Computed properties of Hf3Zr3AlSn (R3)

This crystal was derived from Zr6AlSn (Pm-3; itself made from Nb3Sn by substitution) by making a 1 + 1 superlattice of Zr and Hf (111) planes.

The geometry is from r2SCAN (VASP, 450 eV cutoff) under symmetry constraints. Values from PBEsol (VASP) and the machine-learned potential PET-OMat-S follow a separate relaxation.

Computing times, on virtual CPUs of a shared Intel Xeon server
Method | k-points | One run
r2SCAN (VASP) | 6×6×6 | not given
r2SCAN (GPAW) | 6×6×6 | 6.9 min on 2 CPUs
PBEsol (VASP) | 6×6×6 | not given
rSCAN (GPAW) | 6×6×6 | 7.7 min on 2 CPUs
PET-OMat-S | n/a | under 1 s on 1 CPU
One run is the wall time to compute the 8-atom cell from scratch, at fixed geometry with those k-points, plus any analysis of its bands, orbitals and charges, which differs between methods.

The density of states is a broadened average over interpolated bands, and can be 20% or more from the value at the Fermi level itself.

data_Hf3Zr3AlSn
_symmetry_space_group_name_H-M 'R3'
_symmetry_Int_Tables_number 146
_cell_length_a 7.856
_cell_length_b 7.856
_cell_length_c 9.619
_cell_angle_alpha 90
_cell_angle_beta 90
_cell_angle_gamma 120
loop_
_atom_site_label
_atom_site_fract_x
_atom_site_fract_y
_atom_site_fract_z
Al1 0 0 0.9995
Hf1 0.4165 0.3318 0.0843
Zr1 0.2517 0.0026 0.249
Sn1 0 0 0.5005

At 0 K, PET-OMat-S finds no imaginary vibration in a supercell of 64 atoms.

Formation energy (eV/atom): r2SCAN gives −0.257, PBEsol gives −0.273, PET-OMat-S gives −0.241
Volume per atom (Å³): r2SCAN gives 21.42, PBEsol gives 20.78, PET-OMat-S gives 21.51
Bulk modulus (GPa): PET-OMat-S gives 98
Density of states within 0.4 eV of E_F (states/eV per atom): r2SCAN gives 1.10, PBEsol gives 1.15

It has no band gap in r2SCAN, and the states at the Fermi level are mainly Zr d and Hf d.